Relaxed structures: Li2Ta3N5

The amount of Nb in Li2Ta3N5 was varied, by putting it in place of one Ta atom (site 2 of 3) in cells of 60, 40 and 20 atoms. In each cell the atoms and the lattice relaxed.

Li2Ta3N5 (C2/m), relaxed in HSE06:
{"group": "C2/m", "cell": {"a": 9.804, "b": 4.185, "c": 9.598, "beta": 91.17}, "sites": [["Li", "4i", 0.0424, 0, 0.347], ["Li", "4i", 0.1475, 0, 0.0475], ["N", "4i", 0.0461, 0.5, 0.3444], ["N", "4i", 0.0713, 0, 0.8435], ["N", "4i", 0.1354, 0.5, 0.0547], ["N", "4i", 0.1534, 0, 0.5487], ["N", "4i", 0.2499, 0, 0.2484], ["Ta", "4i", 0.0551, 0.5, 0.8551], ["Ta", "4i", 0.1419, 0.5, 0.5466], ["Ta", "4i", 0.2373, 0.5, 0.2475]]}

Li2Ta3N5 (C2/m), relaxed in HSEsol:
{"group": "C2/m", "cell": {"a": 9.738, "b": 4.166, "c": 9.545, "beta": 91.08}, "sites": [["Li", "4i", 0.0427, 0, 0.3471], ["Li", "4i", 0.1477, 0, 0.0476], ["N", "4i", 0.0462, 0.5, 0.3448], ["N", "4i", 0.0702, 0, 0.8435], ["N", "4i", 0.1364, 0.5, 0.0543], ["N", "4i", 0.153, 0, 0.5488], ["N", "4i", 0.2498, 0, 0.2487], ["Ta", "4i", 0.0549, 0.5, 0.8551], ["Ta", "4i", 0.1423, 0.5, 0.5466], ["Ta", "4i", 0.2374, 0.5, 0.2472]]}

Nb substituting for Ta (site 2 of 3) in Li2Ta3N5 (C2/m), 5.56% Nb, relaxed in r2SCAN:
60
Lattice="4.9202 -6.2965 -0.0051 -4.9202 -6.2965 0.0051 0.182 0 -9.6314" pbc="T T T"
Li 1.667 -8.391 -9.178
Li -3.265 -6.297 -9.176
Li 1.667 -4.202 -9.178
N 1.553 -10.496 -9.133
N 1.498 -6.297 -9.097
N 1.553 -2.097 -9.133
Ta -0.39 -6.297 -8.254
Ta -0.346 -10.437 -8.203
Ta -0.346 -2.156 -8.203
N -0.522 -8.402 -8.123
N 4.377 -6.297 -8.13
N -0.522 -4.191 -8.123
N -2.336 -6.297 -7.276
Ta 2.531 -6.297 -7.316
Ta -2.476 -8.371 -7.24
N 2.602 -8.397 -7.244
Ta -2.476 -4.222 -7.24
N 2.602 -4.196 -7.244
N 0.567 -10.495 -6.271
Li 0.548 -8.364 -6.284
Li -4.421 -6.297 -6.284
N 0.597 -6.297 -6.313
Li 0.548 -4.229 -6.284
N 0.567 -2.098 -6.271
Ta -1.298 -10.458 -5.294
N -1.38 -8.439 -5.276
N 3.416 -6.297 -5.329
N -1.38 -4.154 -5.276
Ta -1.298 -2.135 -5.294
Nb -1.401 -6.297 -5.239
Ta 1.54 -10.561 -4.385
Ta 1.425 -6.297 -4.383
Ta 1.54 -2.032 -4.385
N 1.661 -8.369 -4.33
N -3.458 -6.297 -4.339
N 1.661 -4.224 -4.33
Li -0.334 -8.432 -3.353
Li -0.334 -4.161 -3.353
N -0.407 -10.496 -3.334
N -0.379 -6.297 -3.333
Li 4.513 -6.297 -3.336
N -0.407 -2.097 -3.334
N -2.449 -8.399 -2.4
Ta -2.27 -6.297 -2.414
N 2.481 -6.297 -2.407
N -2.449 -4.194 -2.4
Ta 2.607 -8.403 -2.338
Ta 2.607 -4.19 -2.338
N 0.729 -8.385 -1.507
N -4.22 -6.297 -1.482
N 0.729 -4.208 -1.507
Ta 0.533 -6.297 -1.411
Ta 0.569 -10.535 -1.338
Ta 0.569 -2.058 -1.338
N -1.333 -10.485 -0.54
Li -1.458 -8.392 -0.45
N -1.343 -6.297 -0.514
Li 3.485 -6.297 -0.464
Li -1.458 -4.201 -0.45
N -1.333 -2.108 -0.54

Nb substituting for Ta (site 2 of 3) in Li2Ta3N5 (C2/m), 5.56% Nb, relaxed in HSE06:
60
Lattice="4.9142 -6.2788 -0.0083 -4.9142 -6.2788 0.0083 0.188 0 -9.6069" pbc="T T T"
Li 1.682 -8.366 -9.159
Li -3.24 -6.279 -9.16
Li 1.682 -4.192 -9.159
N 1.552 -10.469 -9.109
N 1.487 -6.279 -9.073
N 1.552 -2.089 -9.109
Ta -0.335 -10.399 -8.171
Ta -0.384 -6.279 -8.226
Ta -0.335 -2.159 -8.171
N -0.526 -8.379 -8.095
N 4.366 -6.279 -8.108
N -0.526 -4.178 -8.095
N -2.332 -6.279 -7.267
Ta 2.542 -6.279 -7.293
N 2.602 -8.374 -7.235
Ta -2.473 -8.344 -7.206
Ta -2.473 -4.214 -7.206
N 2.602 -4.184 -7.235
N 0.572 -10.464 -6.251
Li 0.551 -8.338 -6.264
Li -4.413 -6.279 -6.262
N 0.599 -6.279 -6.304
Li 0.551 -4.219 -6.264
N 0.572 -2.093 -6.251
Ta -1.291 -10.425 -5.291
N -1.369 -8.417 -5.254
N 3.406 -6.279 -5.317
N -1.369 -4.141 -5.254
Ta -1.291 -2.132 -5.291
Nb -1.401 -6.279 -5.227
Ta 1.548 -10.544 -4.37
Ta 1.41 -6.279 -4.377
Ta 1.548 -2.014 -4.37
N 1.671 -8.338 -4.321
N -3.467 -6.279 -4.342
N 1.671 -4.219 -4.321
N -0.406 -10.468 -3.321
Li -0.328 -8.413 -3.346
N -0.382 -6.279 -3.321
Li 4.499 -6.279 -3.33
Li -0.328 -4.145 -3.346
N -0.406 -2.09 -3.321
N -2.449 -8.381 -2.384
Ta -2.276 -6.279 -2.436
N 2.469 -6.279 -2.405
N -2.449 -4.176 -2.384
Ta 2.603 -8.385 -2.342
Ta 2.603 -4.172 -2.342
N 0.74 -8.361 -1.506
N -4.203 -6.279 -1.479
N 0.74 -4.197 -1.506
Ta 0.528 -6.279 -1.409
Ta 0.569 -10.507 -1.327
Ta 0.569 -2.05 -1.327
N -1.321 -10.457 -0.546
N -1.325 -6.279 -0.515
Li 3.482 -6.279 -0.465
N -1.321 -2.101 -0.546
Li -1.455 -8.365 -0.448
Li -1.455 -4.192 -0.448

Nb substituting for Ta (site 2 of 3) in Li2Ta3N5 (C2/m), 5.56% Nb, relaxed in HSEsol:
60
Lattice="4.8793 -6.2498 -0.0042 -4.8793 -6.2498 0.0042 0.1787 0 -9.5515" pbc="T T T"
N 1.54 -10.42 -9.057
Li 1.654 -8.327 -9.103
Li -3.236 -6.25 -9.104
Li 1.654 -4.172 -9.103
N 1.54 -2.08 -9.057
N 1.477 -6.25 -9.024
Ta -0.389 -6.25 -8.183
Ta -0.34 -10.36 -8.125
N -0.521 -8.341 -8.051
N 4.338 -6.25 -8.058
N -0.521 -4.159 -8.051
Ta -0.34 -2.139 -8.125
Ta -2.455 -8.307 -7.168
N 2.575 -8.335 -7.19
N -2.321 -6.25 -7.219
Ta 2.506 -6.25 -7.244
Ta -2.455 -4.192 -7.168
N 2.575 -4.165 -7.19
N 0.59 -6.25 -6.267
N 0.565 -10.418 -6.217
Li 0.544 -8.302 -6.228
Li -4.382 -6.25 -6.23
Li 0.544 -4.197 -6.228
N 0.565 -2.082 -6.217
Ta -1.287 -10.38 -5.261
N 3.389 -6.25 -5.279
Ta -1.287 -2.119 -5.261
N -1.357 -8.374 -5.226
Nb -1.389 -6.25 -5.199
N -1.357 -4.125 -5.226
Ta 1.533 -10.49 -4.346
N 1.648 -8.303 -4.296
N -3.441 -6.25 -4.317
Ta 1.404 -6.25 -4.344
N 1.648 -4.197 -4.296
Ta 1.533 -2.01 -4.346
N -0.405 -10.418 -3.302
Li -0.333 -8.372 -3.329
N -0.385 -6.25 -3.304
Li 4.466 -6.25 -3.309
Li -0.333 -4.128 -3.329
N -0.405 -2.081 -3.302
N -2.43 -8.341 -2.376
Ta -2.263 -6.25 -2.413
N 2.454 -6.25 -2.39
N -2.43 -4.159 -2.376
Ta 2.583 -8.346 -2.326
Ta 2.583 -4.154 -2.326
N 0.723 -8.323 -1.497
N -4.184 -6.25 -1.475
N 0.723 -4.176 -1.497
Ta 0.524 -6.25 -1.404
Ta 0.564 -10.456 -1.322
Ta 0.564 -2.043 -1.322
N -1.32 -10.409 -0.539
N -1.33 -6.25 -0.511
Li 3.451 -6.25 -0.459
N -1.32 -2.09 -0.539
Li -1.441 -8.329 -0.447
Li -1.441 -4.171 -0.447

Nb substituting for Ta (site 2 of 3) in Li2Ta3N5 (C2/m), 8.33% Nb, relaxed in r2SCAN:
40
Lattice="-4.9122 2.0991 0.0003 4.9125 6.2983 0 0.1724 4.1984 -9.6384" pbc="T T T"
Li -3.283 6.3 -9.184
Li 1.63 8.395 -9.159
N 1.513 6.304 -9.132
N 1.524 10.491 -9.133
Ta -0.373 6.285 -8.192
Ta -0.379 10.511 -8.202
N -0.531 4.197 -8.134
N -0.533 8.398 -8.13
N -2.367 6.296 -7.309
Ta 2.487 6.272 -7.257
N 2.577 8.398 -7.248
Ta 2.447 10.522 -7.24
Li 0.513 4.204 -6.293
N 0.583 6.297 -6.313
Li 0.54 8.391 -6.299
N 0.555 10.496 -6.294
N -1.411 4.169 -5.284
Nb -1.338 6.294 -5.325
N -1.433 8.426 -5.292
Ta 3.596 8.401 -5.302
Ta -3.429 4.219 -4.404
Ta 1.442 6.277 -4.402
N 1.567 4.201 -4.325
N 1.62 8.396 -4.33
Li -0.358 8.401 -3.355
N -0.405 2.096 -3.327
Li -0.37 4.196 -3.346
N -0.394 6.302 -3.314
N -2.445 4.199 -2.427
Ta -2.267 6.301 -2.363
N 2.461 6.298 -2.429
Ta -2.306 2.097 -2.34
N 0.719 4.197 -1.494
N 0.726 8.398 -1.498
Ta 0.579 2.116 -1.35
Ta 0.582 6.282 -1.334
N -1.322 2.097 -0.55
N -1.33 6.3 -0.546
Li 3.493 6.298 -0.456
Li -1.425 4.199 -0.449

Nb substituting for Ta (site 2 of 3) in Li2Ta3N5 (C2/m), 8.33% Nb, relaxed in PBEsol:
40
Lattice="-4.8776 2.0954 -0.0036 4.8778 6.2867 0.0037 0.1635 4.1909 -9.5813" pbc="T T T"
Li -3.282 6.287 -9.126
N 1.51 6.29 -9.073
Li 1.605 8.381 -9.113
N 1.515 10.474 -9.075
Ta -0.382 6.28 -8.173
Ta -0.385 10.483 -8.18
N -0.518 4.19 -8.087
N -0.518 8.383 -8.084
N -2.345 6.285 -7.237
Ta 2.461 6.271 -7.219
N 2.553 8.383 -7.197
Ta 2.443 10.494 -7.209
Li 0.518 4.196 -6.252
N 0.57 6.287 -6.266
N 0.555 10.477 -6.257
Li 0.533 8.377 -6.249
N -1.397 4.171 -5.257
Nb -1.336 6.283 -5.265
N -1.412 8.402 -5.26
Ta 3.558 8.385 -5.254
Ta -3.393 4.209 -4.355
Ta 1.459 6.268 -4.353
N 1.534 4.192 -4.308
N 1.58 8.381 -4.313
N -0.398 2.092 -3.316
Li -0.374 4.191 -3.328
N -0.389 6.29 -3.306
Li -0.36 8.382 -3.337
N -2.401 4.19 -2.4
Ta -2.271 6.288 -2.363
N 2.471 6.288 -2.399
Ta -2.289 2.094 -2.346
N 0.689 4.19 -1.489
N 0.693 8.383 -1.492
Ta 0.561 2.105 -1.368
Ta 0.561 6.279 -1.359
N -1.337 2.094 -0.522
Li -1.424 4.191 -0.458
N -1.341 6.288 -0.522
Li 3.455 6.286 -0.457

Nb substituting for Ta (site 2 of 3) in Li2Ta3N5 (C2/m), 8.33% Nb, relaxed in HSE06:
40
Lattice="-4.9003 2.093 -0.0034 4.9001 6.2786 0.0037 0.1644 4.1855 -9.6155" pbc="T T T"
Li -3.293 6.281 -9.167
N 1.499 6.287 -9.113
Li 1.609 8.369 -9.122
N 1.51 10.456 -9.114
Ta -0.387 10.483 -8.157
N -0.535 4.182 -8.117
Ta -0.378 6.265 -8.145
N -0.539 8.373 -8.112
N -2.389 6.279 -7.32
Ta 2.478 6.235 -7.222
N 2.561 8.37 -7.228
Ta 2.436 10.506 -7.202
Li 0.495 4.191 -6.276
N 0.571 6.277 -6.294
Li 0.533 8.364 -6.288
N 0.544 10.463 -6.277
N -1.4 4.15 -5.267
Nb -1.356 6.269 -5.345
N -1.435 8.406 -5.279
Ta 3.577 8.38 -5.297
Ta -3.427 4.208 -4.414
Ta 1.423 6.255 -4.405
N 1.562 4.189 -4.306
N 1.615 8.369 -4.311
Li -0.355 8.375 -3.357
N -0.411 2.089 -3.317
Li -0.369 4.182 -3.342
N -0.402 6.283 -3.307
N -2.453 4.188 -2.437
Ta -2.25 6.281 -2.357
N 2.438 6.278 -2.437
Ta -2.294 2.092 -2.332
N 0.725 4.184 -1.488
N 0.731 8.372 -1.492
Ta 0.587 2.112 -1.329
Ta 0.594 6.261 -1.312
N -1.313 2.091 -0.565
N -1.32 6.28 -0.56
Li 3.505 6.278 -0.451
Li -1.407 4.187 -0.443

Nb substituting for Ta (site 2 of 3) in Li2Ta3N5 (C2/m), 8.33% Nb, relaxed in HSEsol:
40
Lattice="-4.8686 2.0838 -0.0043 4.8687 6.2518 0.0047 0.1616 4.1674 -9.5597" pbc="T T T"
Li -3.274 6.253 -9.111
N 1.494 6.259 -9.06
Li 1.604 8.334 -9.077
N 1.503 10.412 -9.061
N -0.529 4.165 -8.069
Ta -0.375 6.241 -8.108
N -0.532 8.337 -8.065
Ta -0.383 10.433 -8.118
N -2.37 6.252 -7.268
Ta 2.458 6.214 -7.178
N 2.543 8.335 -7.186
Ta 2.424 10.456 -7.162
N 0.566 6.251 -6.257
Li 0.498 4.173 -6.24
Li 0.53 8.329 -6.247
N 0.543 10.418 -6.242
Nb -1.344 6.243 -5.303
Ta 3.555 8.343 -5.264
N -1.387 4.136 -5.236
N -1.417 8.367 -5.246
Ta -3.402 4.189 -4.384
Ta 1.423 6.229 -4.375
N 1.548 4.171 -4.285
N 1.599 8.333 -4.288
N -0.407 2.08 -3.297
Li -0.37 4.165 -3.323
N -0.398 6.256 -3.289
Li -0.357 8.338 -3.337
N -2.431 4.168 -2.419
N 2.428 6.252 -2.419
Ta -2.281 2.082 -2.322
Ta -2.247 6.254 -2.347
N 0.71 4.166 -1.483
N 0.715 8.337 -1.485
Ta 0.58 2.1 -1.329
Ta 0.583 6.237 -1.314
N -1.312 2.082 -0.553
N -1.319 6.253 -0.55
Li -1.405 4.169 -0.444
Li 3.471 6.251 -0.448

Nb substituting for Ta (site 2 of 3) in Li2Ta3N5 (C2/m), 16.7% Nb, relaxed in r2SCAN:
20
Lattice="0 -4.1981 0 -4.9137 2.099 0.0059 0.1834 0 -9.6431" pbc="T T T"
Li -3.271 -2.099 -9.178
N -3.395 0 -9.122
Ta -0.376 -2.099 -8.206
N -0.525 0 -8.132
N -2.337 -2.099 -7.287
Ta -2.426 0 -7.26
Li -4.37 -2.099 -6.289
N -4.32 0 -6.315
Nb -1.312 -2.099 -5.301
N -1.432 0 -5.291
Ta -3.461 0 -4.388
N -3.337 -2.099 -4.324
N -0.39 -2.099 -3.305
Li -0.365 0 -3.347
Ta -2.288 -2.099 -2.369
N -2.438 0 -2.421
N -4.185 -2.099 -1.489
Ta -4.338 0 -1.347
N -1.319 -2.099 -0.539
Li -1.417 0 -0.462

Nb substituting for Ta (site 2 of 3) in Li2Ta3N5 (C2/m), 16.7% Nb, relaxed in PBEsol:
20
Lattice="0 -4.1895 0 -4.8788 2.0948 -0.0024 0.1657 0 -9.5871" pbc="T T T"
Li -3.272 -2.095 -9.128
N -3.366 0 -9.081
Ta -0.385 -2.095 -8.172
N -0.515 0 -8.089
N -2.337 -2.095 -7.234
Ta -2.42 0 -7.224
Li -4.348 -2.095 -6.254
N -4.305 0 -6.273
Nb -1.322 -2.095 -5.267
N -1.412 0 -5.261
Ta -3.419 0 -4.36
N -3.329 -2.095 -4.311
N -0.391 -2.095 -3.302
Li -0.371 0 -3.333
Ta -2.281 -2.095 -2.359
N -2.407 0 -2.408
N -4.185 -2.095 -1.49
Ta -4.316 0 -1.361
N -1.335 -2.095 -0.524
Li -1.414 0 -0.464

Nb substituting for Ta (site 2 of 3) in Li2Ta3N5 (C2/m), 16.7% Nb, relaxed in HSE06:
20
Lattice="0 -4.1864 0 -4.9009 2.0932 0.0057 0.1825 0 -9.6134" pbc="T T T"
Li -3.266 -2.093 -9.149
N -3.393 0 -9.093
Ta -0.379 -2.093 -8.162
N -0.53 0 -8.106
N -2.338 -2.093 -7.271
Ta -2.417 0 -7.224
Li -4.364 -2.093 -6.265
N -4.312 0 -6.297
Nb -1.312 -2.093 -5.296
N -1.418 0 -5.269
Ta -3.456 0 -4.383
N -3.329 -2.093 -4.313
N -0.392 -2.093 -3.293
Li -0.362 0 -3.342
Ta -2.281 -2.093 -2.369
N -2.439 0 -2.419
N -4.167 -2.093 -1.485
Ta -4.321 0 -1.333
N -1.308 -2.093 -0.547
Li -1.4 0 -0.462

Nb substituting for Ta (site 2 of 3) in Li2Ta3N5 (C2/m), 16.7% Nb, relaxed in HSEsol:
20
Lattice="0 -4.1672 0 -4.8681 2.0836 0.0025 0.175 0 -9.5558" pbc="T T T"
Li -3.253 -2.084 -9.095
N -3.37 0 -9.044
Ta -0.38 -2.084 -8.117
N -0.525 0 -8.058
N -2.329 -2.084 -7.225
Ta -2.409 0 -7.181
N -4.288 0 -6.26
Li -4.336 -2.084 -6.231
Nb -1.304 -2.084 -5.263
N -1.405 0 -5.238
Ta -3.429 0 -4.358
N -3.309 -2.084 -4.29
N -0.391 -2.084 -3.275
Li -0.364 0 -3.322
Ta -2.27 -2.084 -2.354
N -2.422 0 -2.407
N -4.151 -2.084 -1.48
Ta -4.294 0 -1.331
N -1.308 -2.084 -0.541
Li -1.394 0 -0.461
